Relaxed structures: Fe6AlGaSi4

In Fe6AlGaSi4, every Fe atom was replaced by Co or Ni. Each began in the structure of Fe6AlGaSi4, and the atoms and the lattice relaxed within its symmetry.

Fe6AlGaSi4 (P6/mmm), spin-polarized, relaxed in r2SCAN (our DFT code):
{"group": "P6/mmm", "cell": {"a": 4.895, "c": 7.738}, "sites": [["Al", "1a", 0, 0, 0], ["Fe", "3f", 0, 0.5, 0], ["Fe", "3g", 0, 0.5, 0.5], ["Ga", "1b", 0, 0, 0.5], ["Si", "4h", "1/3", "2/3", 0.2482]]}

Fe6AlGaSi4 (P6/mmm), spin-polarized, relaxed in rVV10 (VASP):
{"group": "P6/mmm", "cell": {"a": 4.979, "c": 7.655}, "sites": [["Al", "1a", 0, 0, 0], ["Fe", "3f", 0, 0.5, 0], ["Fe", "3g", 0, 0.5, 0.5], ["Ga", "1b", 0, 0, 0.5], ["Si", "4h", "1/3", "2/3", 0.2485]]}

Fe6AlGaSi4 (P6/mmm), spin-polarized, relaxed in r2SCAN+rVV10 (our DFT code):
{"group": "P6/mmm", "cell": {"a": 4.883, "c": 7.716}, "sites": [["Al", "1a", 0, 0, 0], ["Fe", "3f", 0, 0.5, 0], ["Fe", "3g", 0, 0.5, 0.5], ["Ga", "1b", 0, 0, 0.5], ["Si", "4h", "1/3", "2/3", 0.2484]]}

Fe6AlGaSi4 (P6/mmm), spin-polarized, relaxed in HSE06 (our DFT code) (doubtful):
{"group": "P6/mmm", "cell": {"a": 4.958, "c": 7.879}, "sites": [["Al", "1a", 0, 0, 0], ["Fe", "3f", 0, 0.5, 0], ["Fe", "3g", 0, 0.5, 0.5], ["Ga", "1b", 0, 0, 0.5], ["Si", "4h", "1/3", "2/3", 0.2487]]}

Fe6AlGaSi4 (P6/mmm), spin-polarized, relaxed in HISS (our DFT code) (doubtful):
{"group": "P6/mmm", "cell": {"a": 4.971, "c": 7.904}, "sites": [["Al", "1a", 0, 0, 0], ["Fe", "3f", 0, 0.5, 0], ["Fe", "3g", 0, 0.5, 0.5], ["Ga", "1b", 0, 0, 0.5], ["Si", "4h", "1/3", "2/3", 0.2483]]}

Co6AlGaSi4 (P6/mmm), spin-polarized, relaxed in PBEsol (our DFT code):
{"group": "P6/mmm", "cell": {"a": 4.895, "c": 7.259}, "sites": [["Al", "1a", 0, 0, 0], ["Co", "3f", 0, 0.5, 0], ["Co", "3g", 0, 0.5, 0.5], ["Ga", "1b", 0, 0, 0.5], ["Si", "4h", "1/3", "2/3", 0.2486]]}

Co6AlGaSi4 (P6/mmm), spin-polarized, relaxed in HSE06 (our DFT code) (doubtful):
{"group": "P6/mmm", "cell": {"a": 4.927, "c": 7.257}, "sites": [["Al", "1a", 0, 0, 0], ["Co", "3f", 0, 0.5, 0], ["Co", "3g", 0, 0.5, 0.5], ["Ga", "1b", 0, 0, 0.5], ["Si", "4h", "1/3", "2/3", 0.2414]]}

Co6AlGaSi4 (P6/mmm), spin-polarized, relaxed in HISS (our DFT code) (doubtful):
{"group": "P6/mmm", "cell": {"a": 4.913, "c": 7.194}, "sites": [["Al", "1a", 0, 0, 0], ["Co", "3f", 0, 0.5, 0], ["Co", "3g", 0, 0.5, 0.5], ["Ga", "1b", 0, 0, 0.5], ["Si", "4h", "1/3", "2/3", 0.2407]]}

Ni6AlGaSi4 (P6/mmm), relaxed in PBEsol (our DFT code):
{"group": "P6/mmm", "cell": {"a": 4.874, "c": 7.483}, "sites": [["Al", "1a", 0, 0, 0], ["Ga", "1b", 0, 0, 0.5], ["Ni", "3f", 0, 0.5, 0], ["Ni", "3g", 0, 0.5, 0.5], ["Si", "4h", "1/3", "2/3", 0.249]]}

Ni6AlGaSi4 (P6/mmm), relaxed in rVV10 (VASP):
{"group": "P6/mmm", "cell": {"a": 4.968, "c": 7.588}, "sites": [["Al", "1a", 0, 0, 0], ["Ga", "1b", 0, 0, 0.5], ["Ni", "3f", 0, 0.5, 0], ["Ni", "3g", 0, 0.5, 0.5], ["Si", "4h", "1/3", "2/3", 0.2489]]}

Ni6AlGaSi4 (P6/mmm), relaxed in r2SCAN+rVV10 (our DFT code):
{"group": "P6/mmm", "cell": {"a": 4.867, "c": 7.482}, "sites": [["Al", "1a", 0, 0, 0], ["Ga", "1b", 0, 0, 0.5], ["Ni", "3f", 0, 0.5, 0], ["Ni", "3g", 0, 0.5, 0.5], ["Si", "4h", "1/3", "2/3", 0.2489]]}

Ni6AlGaSi4 (P6/mmm), relaxed in HSE06 (our DFT code):
{"group": "P6/mmm", "cell": {"a": 4.89, "c": 7.44}, "sites": [["Al", "1a", 0, 0, 0], ["Ga", "1b", 0, 0, 0.5], ["Ni", "3f", 0, 0.5, 0], ["Ni", "3g", 0, 0.5, 0.5], ["Si", "4h", "1/3", "2/3", 0.2489]]}

Ni6AlGaSi4 (P6/mmm), relaxed in HISS (our DFT code):
{"group": "P6/mmm", "cell": {"a": 4.868, "c": 7.393}, "sites": [["Al", "1a", 0, 0, 0], ["Ga", "1b", 0, 0, 0.5], ["Ni", "3f", 0, 0.5, 0], ["Ni", "3g", 0, 0.5, 0.5], ["Si", "4h", "1/3", "2/3", 0.2489]]}
